Crystal record: YSc2In2N5 (R3m)

The starting structure is that of ScN (Fm-3m), with 1/5 of the Sc replaced by Y and 2/5 of the Sc replaced by In in one ordered arrangement.

The DFT code relaxed the cell in PBE, with the DFT code's soft PAW datasets, plane waves to 420 eV, Gaussian smearing of 0.02 eV. That geometry also served for the hybrid HSEsol. A copy was also relaxed with the machine-learned potential PET-OMat-S and r2SCAN.

Computing times, on virtual CPUs of a shared Intel Xeon (Granite Rapids) server
Method | k-points | One run
PBE | 9×9×9 | 2.7 min on 1 CPU
r2SCAN | 9×9×9 | 2.1 min on 1 CPU
HSEsol | 5×5×5 | 2.4 min on 4 CPUs
PET-OMat-S | n/a | under 1 s on 1 CPU
One run is the wall time to compute the 10-atom cell from scratch, at fixed geometry with those k-points, plus any analysis of its bands, orbitals and charges, which differs between methods.

The HSEsol k-mesh misses a band edge, which was reached by a step of 0.20 eV along the PBE bands.

The crystal is trigonal (R3m). Its primitive cell in fractional coordinates:
a, b, c = 3.327, 3.327, 13.429 Å; α, β, γ = 90°, 97.11°, 120°
N 0.6015 0.3007 0.9022
N 0.7969 0.8984 0.6953
N 0.0068 0.5034 0.5102
N 0.2026 0.1013 0.304
N 0.3943 0.6971 0.0914
Sc 0.9954 0.9977 0.9931
Sc 0.4011 0.2005 0.6016
Y 0.7993 0.3997 0.199
In 0.1985 0.5993 0.7978
In 0.6037 0.8018 0.4055

Y has 6 N at 2.37 to 2.39 Å; Sc has 6 N at 2.27 to 2.32 Å; In has 6 N at 2.35 to 2.37 Å.

Property | PBE | HSEsol | PET-OMat-S | r2SCAN
Band gap (eV) | 1.26 | 2.25 | n/a | 1.60
Formation energy (eV/atom) | −0.923 | n/a | −1.006 | −1.204
Volume per atom (Å³) | 12.74 | n/a | 12.75 | 12.51
Bulk modulus (GPa) | n/a | n/a | 170 | n/a
Harmonic-mean electron mass (m_e) | 0.564 | n/a | n/a | 0.584
Harmonic-mean hole mass (m_e) | 0.43 | n/a | n/a | 0.43

In PBE the gap is indirect; the valence edge is mainly N p; the conduction edge is mainly Sc d and Y d.

At 0 K, PBE finds no imaginary vibration at the zone centre.